Relaxed structures: LaIr2

In LaIr2, one La atom in 8 was replaced by Ca, Ba or Hf. All runs used one cell of 24 atoms, in which the atoms and the lattice relaxed.

Ca substituting for La in LaIr2 (Fd-3m), 1 in 8, relaxed in PBEsol (VASP):
{"group": "P-43m", "cell": {"a": 7.626}, "sites": [["Ca", "1b", 0.5, 0.5, 0.5], ["Ir", "4e", 0.1249, 0.1249, 0.8751], ["Ir", "12i", 0.1267, 0.3757, 0.6243], ["La", "3d", 0, 0, 0.5], ["La", "4e", 0.2525, 0.2525, 0.2525]]}

Ba substituting for La in LaIr2 (Fd-3m), 1 in 8, relaxed in PBEsol (VASP):
{"group": "P-43m", "cell": {"a": 7.664}, "sites": [["Ba", "1b", 0.5, 0.5, 0.5], ["Ir", "4e", 0.124, 0.124, 0.876], ["Ir", "12i", 0.1186, 0.3713, 0.6287], ["La", "3d", 0, 0, 0.5], ["La", "4e", 0.2527, 0.2527, 0.2527]]}

Hf substituting for La in LaIr2 (Fd-3m), 1 in 8, relaxed in PBEsol (VASP):
{"group": "P-43m", "cell": {"a": 7.607}, "sites": [["Hf", "1b", 0.5, 0.5, 0.5], ["Ir", "4e", 0.126, 0.126, 0.874], ["Ir", "12i", 0.1351, 0.3801, 0.6199], ["La", "3d", 0, 0, 0.5], ["La", "4e", 0.2478, 0.2478, 0.2478]]}
